Relaxed structures: LaYGa2

One point defect at a time was put into LaYGa2: Y-on-Ga antisite; La vacancy. The perfect cell has 32 atoms. Its lattice was held, and the atoms relaxed.

LaYGa2 (P4/mmm), relaxed in PBEsol:
{"group": "P4/mmm", "cell": {"a": 3.61, "c": 7.267}, "sites": [["Ga", "2h", 0.5, 0.5, 0.2728], ["La", "1a", 0, 0, 0], ["Y", "1b", 0, 0, 0.5]]}

A neutral Y-on-Ga antisite in LaYGa2 (P4/mmm), 32-atom cell, relaxed in r2SCAN:
{"group": "I4mm", "cell": {"a": 10.374, "c": 14.68}, "sites": [["Ga", "2a", 0, 0, 0.3583], ["Ga", "2a", 0, 0, 0.6301], ["Ga", "2a", 0, 0, 0.8855], ["Ga", "4b", 0, 0.5, 0.1449], ["Ga", "4b", 0, 0.5, 0.3568], ["Ga", "8c", 0.2342, 0.2342, 0.1378], ["Ga", "8c", 0.247, 0.247, 0.863], ["La", "8d", 0, 0.2463, 0.5032], ["La", "8d", 0, 0.2729, 0.995], ["Y", "2a", 0, 0, 0.1084], ["Y", "8d", 0, 0.2415, 0.7454], ["Y", "8d", 0, 0.2537, 0.2592]]}

A neutral Y-on-Ga antisite in LaYGa2 (P4/mmm), 32-atom cell, relaxed in PBEsol:
{"group": "I4mm", "cell": {"a": 10.211, "c": 14.534}, "sites": [["Ga", "2a", 0, 0, 0.3623], ["Ga", "2a", 0, 0, 0.6291], ["Ga", "2a", 0, 0, 0.8832], ["Ga", "4b", 0, 0.5, 0.1447], ["Ga", "4b", 0, 0.5, 0.3576], ["Ga", "8c", 0.2374, 0.2374, 0.1372], ["Ga", "8c", 0.2471, 0.2471, 0.8638], ["La", "8d", 0, 0.2491, 0.5022], ["La", "8d", 0, 0.2705, 0.9962], ["Y", "2a", 0, 0, 0.1057], ["Y", "8d", 0, 0.2419, 0.7462], ["Y", "8d", 0, 0.2521, 0.2581]]}

A neutral La vacancy in LaYGa2 (P4/mmm), 32-atom cell, relaxed in r2SCAN:
{"group": "I4/mmm", "cell": {"a": 10.374, "c": 14.68}, "sites": [["Ga", "16n", 0, 0.2468, 0.3641], ["Ga", "16n", 0, 0.2524, 0.1403], ["La", "2b", 0, 0, 0.5], ["La", "4c", 0, 0.5, 0], ["La", "8h", 0.2287, 0.2287, 0], ["Y", "4d", 0, 0.5, 0.25], ["Y", "4e", 0, 0, 0.2359], ["Y", "8f", 0.25, 0.25, 0.25]]}

A neutral La vacancy in LaYGa2 (P4/mmm), 32-atom cell, relaxed in PBEsol:
{"group": "I4/mmm", "cell": {"a": 10.211, "c": 14.534}, "sites": [["Ga", "16n", 0, 0.247, 0.3653], ["Ga", "16n", 0, 0.2513, 0.1388], ["La", "2b", 0, 0, 0.5], ["La", "4c", 0, 0.5, 0], ["La", "8h", 0.2313, 0.2313, 0], ["Y", "4d", 0, 0.5, 0.25], ["Y", "4e", 0, 0, 0.2375], ["Y", "8f", 0.25, 0.25, 0.25]]}
